Relaxed structures: MgCd3F8

In MgCd3F8, every Cd atom was replaced by Ca or Zn. Each began in the structure of MgCd3F8, and the atoms and the lattice relaxed within its symmetry.

MgCd3F8 (Immm), relaxed in TM (VASP):
{"group": "Immm", "cell": {"a": 6.843, "b": 7.029, "c": 7.067}, "sites": [["Cd", "2c", 0, 0, 0.5], ["Cd", "4e", 0.2451, 0.5, 0.5], ["F", "4i", 0, 0, 0.1955], ["F", "4j", 0, 0.5, 0.2871], ["F", "8n", 0.2243, 0.3156, 0], ["Mg", "2d", 0, 0.5, 0]]}

MgCd3F8 (Immm), relaxed in r2SCAN+D4 (our DFT code):
{"group": "Immm", "cell": {"a": 6.782, "b": 7.024, "c": 7.052}, "sites": [["Cd", "2c", 0, 0, 0.5], ["Cd", "4e", 0.2461, 0.5, 0.5], ["F", "4i", 0, 0, 0.1965], ["F", "4j", 0, 0.5, 0.2884], ["F", "8n", 0.2256, 0.3146, 0], ["Mg", "2d", 0, 0.5, 0]]}

MgCd3F8 (Immm), relaxed in LDA (CP2K):
{"group": "Immm", "cell": {"a": 6.812, "b": 6.958, "c": 6.983}, "sites": [["Cd", "2c", 0, 0, 0.5], ["Cd", "4e", 0.2456, 0.5, 0.5], ["F", "4i", 0, 0, 0.1947], ["F", "4j", 0, 0.5, 0.2899], ["F", "8n", 0.2271, 0.3153, 0], ["Mg", "2d", 0, 0.5, 0]]}

Ca3MgF8 (Immm), relaxed in r2SCAN (our DFT code):
{"group": "Immm", "cell": {"a": 6.858, "b": 7.118, "c": 7.128}, "sites": [["Ca", "2d", 0, 0.5, 0], ["Ca", "4e", 0.2493, 0.5, 0.5], ["F", "4g", 0, 0.1951, 0], ["F", "4h", 0, 0.2887, 0.5], ["F", "8m", 0.2253, 0, 0.3156], ["Mg", "2c", 0, 0, 0.5]]}

Ca3MgF8 (Immm), relaxed in TM (VASP):
{"group": "Immm", "cell": {"a": 6.892, "b": 7.115, "c": 7.115}, "sites": [["Ca", "2c", 0, 0, 0.5], ["Ca", "4e", 0.2487, 0.5, 0.5], ["F", "4i", 0, 0, 0.1946], ["F", "4j", 0, 0.5, 0.2875], ["F", "8n", 0.2242, 0.3162, 0], ["Mg", "2d", 0, 0.5, 0]]}

Ca3MgF8 (Immm), relaxed in LDA (CP2K):
{"group": "Immm", "cell": {"a": 6.839, "b": 7.016, "c": 7.027}, "sites": [["Ca", "2d", 0, 0.5, 0], ["Ca", "4e", 0.2487, 0.5, 0.5], ["F", "4g", 0, 0.1938, 0], ["F", "4h", 0, 0.2902, 0.5], ["F", "8m", 0.2276, 0, 0.3157], ["Mg", "2c", 0, 0, 0.5]]}

MgZn3F8 (Immm), relaxed in TM (VASP):
{"group": "Immm", "cell": {"a": 6.273, "b": 6.619, "c": 6.63}, "sites": [["F", "4i", 0, 0, 0.198], ["F", "4j", 0, 0.5, 0.2994], ["F", "8n", 0.2429, 0.3054, 0], ["Mg", "2d", 0, 0.5, 0], ["Zn", "2c", 0, 0, 0.5], ["Zn", "4e", 0.2491, 0.5, 0.5]]}

MgZn3F8 (Immm), relaxed in r2SCAN+D4 (our DFT code):
{"group": "Immm", "cell": {"a": 6.207, "b": 6.602, "c": 6.612}, "sites": [["F", "4i", 0, 0, 0.1979], ["F", "4j", 0, 0.5, 0.3], ["F", "8n", 0.2448, 0.3046, 0], ["Mg", "2d", 0, 0.5, 0], ["Zn", "2c", 0, 0, 0.5], ["Zn", "4e", 0.2486, 0.5, 0.5]]}

MgZn3F8 (Immm), relaxed in LDA (CP2K):
{"group": "Immm", "cell": {"a": 6.211, "b": 6.537, "c": 6.551}, "sites": [["F", "4i", 0, 0, 0.1968], ["F", "4j", 0, 0.5, 0.3017], ["F", "8n", 0.2468, 0.3046, 0], ["Mg", "2d", 0, 0.5, 0], ["Zn", "2c", 0, 0, 0.5], ["Zn", "4e", 0.2485, 0.5, 0.5]]}

Ca3MgF8 (Immm), held on the lattice of MgCd3F8, relaxed in r2SCAN (our DFT code):
{"group": "Immm", "cell": {"a": 6.79, "b": 7.044, "c": 7.071}, "sites": [["Ca", "2c", 0, 0, 0.5], ["Ca", "4e", 0.2487, 0.5, 0.5], ["F", "4i", 0, 0, 0.1954], ["F", "4j", 0, 0.5, 0.2877], ["F", "8n", 0.2252, 0.3152, 0], ["Mg", "2d", 0, 0.5, 0]]}

Ca3MgF8 (Immm), held on the lattice of MgCd3F8, relaxed in PBEsol (our DFT code):
{"group": "Immm", "cell": {"a": 6.781, "b": 7.054, "c": 7.084}, "sites": [["Ca", "2c", 0, 0, 0.5], ["Ca", "4e", 0.2491, 0.5, 0.5], ["F", "4i", 0, 0, 0.1954], ["F", "4j", 0, 0.5, 0.2893], ["F", "8n", 0.2267, 0.3148, 0], ["Mg", "2d", 0, 0.5, 0]]}

Ca3MgF8 (Immm), held on the lattice of MgCd3F8, relaxed in TM (VASP):
{"group": "Immm", "cell": {"a": 6.842, "b": 7.03, "c": 7.069}, "sites": [["Ca", "2c", 0, 0, 0.5], ["Ca", "4e", 0.248, 0.5, 0.5], ["F", "4i", 0, 0, 0.1946], ["F", "4j", 0, 0.5, 0.2868], ["F", "8n", 0.2241, 0.316, 0], ["Mg", "2d", 0, 0.5, 0]]}

Ca3MgF8 (Immm), held on the lattice of MgCd3F8, relaxed in LDA (CP2K):
{"group": "Immm", "cell": {"a": 6.811, "b": 6.959, "c": 6.983}, "sites": [["Ca", "2c", 0, 0, 0.5], ["Ca", "4e", 0.2484, 0.5, 0.5], ["F", "4i", 0, 0, 0.1937], ["F", "4j", 0, 0.5, 0.2899], ["F", "8n", 0.2274, 0.3157, 0], ["Mg", "2d", 0, 0.5, 0]]}
